Orthorhombic Cu2ZnGeTe4 from first principles

Cu2ZnGeTe4 was modelled from Cu2ZnGeTe4 (I-42m) by rearranging the Cu and Zn atoms into a pattern of space group Ama2.

How was it computed?
VASP relaxed the cell in r2SCAN, with PBE PAW potentials (Cu, Zn, Ge_d, Te), a 500 eV cutoff, Gaussian smearing of 0.1 eV. That geometry also served for the hybrid HSE06 (VASP). A copy was also relaxed with PBEsol (GPAW).

Computing times, on virtual CPUs of a shared Intel Xeon server
Method | k-points | One run
r2SCAN (VASP) | 4×4×4 | not given
r2SCAN (GPAW) | 4×4×4 | 6.7 min on 8 CPUs
PBEsol (GPAW) | 4×4×4 | 3.7 min on 6 CPUs
PBE0 (VASP) | 3×3×2 | not given
HSE06 (VASP) | 4×4×4 | not given
One run is the wall time to compute the 16-atom cell from scratch, at fixed geometry with those k-points, plus any analysis of its bands, orbitals and charges, which differs between methods. HSE06 (VASP) takes its exact exchange from every second k-point along each axis.

Spin-orbit coupling is left out of the properties listed below, though the crystal holds Te.

Where are the atoms?
data_Cu2ZnGeTe4
_symmetry_space_group_name_H-M 'Ama2'
_symmetry_Int_Tables_number 40
_cell_length_a 8.521
_cell_length_b 8.526
_cell_length_c 11.982
_cell_angle_alpha 90
_cell_angle_beta 90
_cell_angle_gamma 90
loop_
_atom_site_label
_atom_site_fract_x
_atom_site_fract_y
_atom_site_fract_z
Cu1 0 0 0.9968
Zn1 0 0 0.5039
Cu2 0.25 0.2437 0.7495
Ge1 0.25 0.2625 0.2502
Te1 0.25 0.0082 0.8819
Te2 0.75 0.0025 0.3708
Te3 0.505 0.2424 0.1235

What does the calculation predict?
Property | Method and value
Band gap (eV) | r2SCAN gives 0.00, HSE06 gives 0.37, PBEsol gives 0.00
Formation energy (eV/atom) | r2SCAN gives −0.233, PBEsol gives −0.146
Volume per atom (Å³) | r2SCAN gives 27.20, PBEsol gives 26.54

It has no band gap in r2SCAN.

What has been measured?
A sample of this composition has been made, with a cell that fits I-42m (Sahni et al., 2026).

What is known of its stability?
At 0 K, the machine-learned potential MACE-MPA-0 finds no imaginary vibration at the zone centre. In r2SCAN another ordering, of space group C2, lies 5 meV/atom lower.